Relaxed structures: BaMoO4

Hydrostatic pressure was applied to BaMoO4. The atoms and the lattice relaxed at each pressure.

BaMoO4 (I41/a), at 3 GPa, relaxed in PBEsol (VASP):
{"group": "I4_1/a", "origin": 2, "cell": {"a": 5.513, "c": 12.355}, "sites": [["Ba", "4b", 0, 0.25, 0.625], ["Mo", "4a", 0, 0.25, 0.125], ["O", "16f", 0.1313, 0.0182, 0.2052]]}

BaMoO4 (I41/a), at 3 GPa, relaxed in LDA (GPAW):
{"group": "I4_1/a", "origin": 2, "cell": {"a": 5.456, "c": 12.181}, "sites": [["Ba", "4b", 0, 0.25, 0.625], ["Mo", "4a", 0, 0.25, 0.125], ["O", "16f", 0.1329, 0.0213, 0.2054]]}

BaMoO4 (I41/a), at 6 GPa, relaxed in PBEsol (VASP) (doubtful):
{"group": "I4_1/a", "origin": 2, "cell": {"a": 5.466, "c": 12.117}, "sites": [["Ba", "4b", 0, 0.25, 0.625], ["Mo", "4a", 0, 0.25, 0.125], ["O", "16f", 0.1381, 0.0204, 0.2069]]}

BaMoO4 (I41/a), at 6 GPa, relaxed in LDA (GPAW):
{"group": "I4_1/a", "origin": 2, "cell": {"a": 5.417, "c": 11.954}, "sites": [["Ba", "4b", 0, 0.25, 0.625], ["Mo", "4a", 0, 0.25, 0.125], ["O", "16f", 0.1394, 0.0238, 0.207]]}

BaMoO4 (I41/a), at 12 GPa, relaxed in PBEsol (VASP) (doubtful):
{"group": "I4_1/a", "origin": 2, "cell": {"a": 5.399, "c": 11.678}, "sites": [["Ba", "4b", 0, 0.25, 0.625], ["Mo", "4a", 0, 0.25, 0.125], ["O", "16f", 0.1505, 0.0256, 0.21]]}

BaMoO4 (I41/a), at 12 GPa, relaxed in LDA (GPAW):
{"group": "I4_1/a", "origin": 2, "cell": {"a": 5.36, "c": 11.535}, "sites": [["Ba", "4b", 0, 0.25, 0.625], ["Mo", "4a", 0, 0.25, 0.125], ["O", "16f", 0.1511, 0.0291, 0.2099]]}
